Relaxed structures: RbLiTa2O6

In RbLiTa2O6 at 2.5 GPa, every Rb atom was replaced by Na or Cs. Each began in the structure of RbLiTa2O6, and the atoms and the lattice relaxed at 2.5 GPa within its symmetry.

NaLiTa2O6 (Fm-3m), at 2.5 GPa, relaxed in PBEsol (VASP):
{"group": "Fm-3m", "cell": {"a": 7.851}, "sites": [["Li", "4b", 0, 0, 0.5], ["Na", "4a", 0, 0, 0], ["O", "24d", 0, 0.25, 0.25], ["Ta", "8c", 0.25, 0.25, 0.25]]}

CsLiTa2O6 (Fm-3m), at 2.5 GPa, relaxed in PBEsol (VASP):
{"group": "Fm-3m", "cell": {"a": 8.011}, "sites": [["Cs", "4a", 0, 0, 0], ["Li", "4b", 0, 0, 0.5], ["O", "24d", 0, 0.25, 0.25], ["Ta", "8c", 0.25, 0.25, 0.25]]}
